Computed properties of Rb6TeSe2 (Immm)

Rb6TeSe2 was derived from Rb2Se (Fm-3m) by replacing 33.3% of the Se by Te in an ordered pattern.

Method
Structure relaxed by PBEsol in the program VASP. Also run on that structure: the hybrid PBE0@PBE (GPAW). Relaxed separately: the machine-learned potential PET-OMAD-S.

Computing times, on virtual CPUs of a shared server
Method | k-points | One run
PBEsol (VASP) | 4×4×4 | not given
PBE0@PBE (GPAW) | 3×3×3 | 5.7 min on 4 CPUs
PET-OMAD-S | n/a | under 1 s on 1 CPU
One run is the wall time to compute the 9-atom cell from scratch, at fixed geometry with those k-points, plus any analysis of its bands, orbitals and charges, which differs between methods.

Spin-orbit coupling is left out of the properties listed below, though the crystal holds Te. The thermal expansion is from quasi-harmonic theory to first order, for the perfect crystal. Against 85 measured crystals, PBEsol's mean coefficient was typically 8% off in insulators and 12% in metals, mostly too low, and one time in ten a quarter off or more. The phonons were computed in supercells, with k-meshes of their own. The learned potential's expansion is only a rough guide: typically 10% off PBEsol's, and at times a third or more.

Structure
The crystal is orthorhombic, Immm (No. 71), with a = 5.740 Å, b = 8.132 Å, c = 17.177 Å. Its sites are Te 2a (0, 0, 0); Se 4i (0, 0, 0.3319); Rb 4h (0, 0.236, 1/2), 8l (0, 0.257, 0.1718).

Stability
At 0 K, PBEsol finds no imaginary vibration at the zone centre. Its PBEsol energy of mixing from Rb2Se and Rb2Te in the Fm-3m structure is +5 meV/atom.

Properties
Property | Method and value
Band gap (eV) | PBEsol gives 1.82, PBE0@PBE gives 3.39
Formation energy (eV/atom) | PBEsol gives −1.028, PET-OMAD-S gives −1.026
Volume per atom (Å³) | PBEsol gives 44.54, PET-OMAD-S gives 44.46
Mean linear thermal expansion coefficient at 300 K (10⁻⁶/K) | PBEsol gives 28.6, PET-OMAD-S gives 27.2

In PBEsol the gap is nearly direct in this ordered cell; the valence edge is mainly Se p and Te p.